Relaxed structures: SiSn

In SiSn, every Sn atom was replaced by Ti, Ge, In or Pb. Each began in the structure of SiSn, and the atoms and the lattice relaxed within its symmetry.

SiIn (Fm-3m), unstable to distortion according to a learned potential, relaxed in PBE (Quantum ESPRESSO):
{"group": "Fm-3m", "cell": {"a": 5.64}, "sites": [["In", "4a", 0, 0, 0], ["Si", "4b", 0, 0, 0.5]]}

SiPb (Fm-3m), unstable to distortion according to a learned potential, relaxed in PBE (Quantum ESPRESSO):
{"group": "Fm-3m", "cell": {"a": 5.863}, "sites": [["Pb", "4a", 0, 0, 0], ["Si", "4b", 0, 0, 0.5]]}

SiGe (Fm-3m), held on the lattice of SiSn, relaxed in PBE (Quantum ESPRESSO):
{"group": "Fm-3m", "cell": {"a": 5.657}, "sites": [["Ge", "4a", 0, 0, 0], ["Si", "4b", 0, 0, 0.5]]}
